Relaxed structures: Co2Sn3

Films of Co2Sn3 with (0001) faces were cut to different thicknesses. Each has the bulk's composition, and bare surfaces. The in-plane lattice was held at the bulk's, and all atoms relaxed.

Co2Sn3 (P63/mmc), relaxed in r2SCAN+rVV10:
{"group": "P6_3/mmc", "cell": {"a": 4.074, "c": 12.595}, "sites": [["Co", "4f", "1/3", "2/3", 0.1526], ["Sn", "2b", 0, 0, 0.25], ["Sn", "4f", "1/3", "2/3", 0.5704]]}

The (0001) surface of Co2Sn3 (P63/mmc), 6.3 Å film, relaxed in r2SCAN:
5
Lattice="4.0888 0 0 -2.0444 3.541 0 0 0 17.5142" pbc="T T F"
Sn 2.044 1.18 6.598
Co 0 2.361 7.572
Sn 0 0 8.757
Co 0 2.361 9.942
Sn 2.044 1.18 10.916

The (0001) surface of Co2Sn3 (P63/mmc), 6.3 Å film, relaxed in PBEsol:
5
Lattice="4.0666 0 0 -2.0333 3.5218 0 0 0 17.5142" pbc="T T F"
Sn 2.033 1.174 6.599
Co 0 2.348 7.569
Sn 0 0 8.757
Co 0 2.348 9.946
Sn 2.033 1.174 10.915

The (0001) surface of Co2Sn3 (P63/mmc), 6.3 Å film, relaxed in r2SCAN+rVV10:
5
Lattice="4.0739 0 0 -2.037 3.5281 0 0 0 17.5142" pbc="T T F"
Sn 2.037 1.176 6.597
Co 0 2.352 7.571
Sn 0 0 8.757
Co 0 2.352 9.943
Sn 2.037 1.176 10.917

The (0001) surface of Co2Sn3 (P63/mmc), 12.6 Å film, relaxed in r2SCAN:
10
Lattice="4.0888 0 0 -2.0444 3.541 0 0 0 23.8114" pbc="T T F"
Sn 2.044 1.18 6.574
Co 0 2.361 7.544
Sn 0 0 8.756
Co 0 2.361 9.979
Sn 2.044 1.18 11.018
Sn 0 2.361 12.794
Co 2.044 1.18 13.833
Sn 0 0 15.056
Co 2.044 1.18 16.267
Sn 0 2.361 17.237

The (0001) surface of Co2Sn3 (P63/mmc), 12.6 Å film, relaxed in PBEsol:
10
Lattice="4.0666 0 0 -2.0333 3.5218 0 0 0 23.8114" pbc="T T F"
Sn 2.033 1.174 6.591
Co 0 2.348 7.557
Sn 0 0 8.771
Co 0 2.348 9.987
Sn 2.033 1.174 11.016
Sn 0 2.348 12.795
Co 2.033 1.174 13.824
Sn 0 0 15.04
Co 2.033 1.174 16.254
Sn 0 2.348 17.221

The (0001) surface of Co2Sn3 (P63/mmc), 12.6 Å film, relaxed in r2SCAN+rVV10:
10
Lattice="4.0739 0 0 -2.037 3.5281 0 0 0 23.8114" pbc="T T F"
Sn 2.037 1.176 6.586
Co 0 2.352 7.556
Sn 0 0 8.77
Co 0 2.352 9.987
Sn 2.037 1.176 11.021
Sn 0 2.352 12.79
Co 2.037 1.176 13.825
Sn 0 0 15.042
Co 2.037 1.176 16.255
Sn 0 2.352 17.225

The (0001) surface of Co2Sn3 (P63/mmc), 18.9 Å film, relaxed in r2SCAN:
15
Lattice="4.0888 0 0 -2.0444 3.541 0 0 0 30.1086" pbc="T T F"
Sn 2.044 1.18 6.562
Co 0 2.361 7.531
Sn 0 0 8.745
Co 0 2.361 9.963
Sn 2.044 1.18 11.011
Sn 0 2.361 12.791
Co 2.044 1.18 13.815
Sn 0 0 15.054
Co 2.044 1.18 16.293
Sn 0 2.361 17.318
Sn 2.044 1.18 19.097
Co 0 2.361 20.146
Sn 0 0 21.364
Co 0 2.361 22.577
Sn 2.044 1.18 23.546

The (0001) surface of Co2Sn3 (P63/mmc), 18.9 Å film, relaxed in PBEsol:
15
Lattice="4.0666 0 0 -2.0333 3.5218 0 0 0 30.1086" pbc="T T F"
Sn 2.033 1.174 6.591
Co 0 2.348 7.558
Sn 0 0 8.774
Co 0 2.348 9.984
Sn 2.033 1.174 11.025
Sn 0 2.348 12.807
Co 2.033 1.174 13.822
Sn 0 0 15.054
Co 2.033 1.174 16.287
Sn 0 2.348 17.302
Sn 2.033 1.174 19.084
Co 0 2.348 20.124
Sn 0 0 21.335
Co 0 2.348 22.551
Sn 2.033 1.174 23.518

The (0001) surface of Co2Sn3 (P63/mmc), 18.9 Å film, relaxed in r2SCAN+rVV10:
15
Lattice="4.0739 0 0 -2.037 3.5281 0 0 0 30.1086" pbc="T T F"
Sn 2.037 1.176 6.587
Co 0 2.352 7.556
Sn 0 0 8.771
Co 0 2.352 9.983
Sn 2.037 1.176 11.028
Sn 0 2.352 12.8
Co 2.037 1.176 13.821
Sn 0 0 15.054
Co 2.037 1.176 16.288
Sn 0 2.352 17.309
Sn 2.037 1.176 19.081
Co 0 2.352 20.126
Sn 0 0 21.337
Co 0 2.352 22.552
Sn 2.037 1.176 23.522
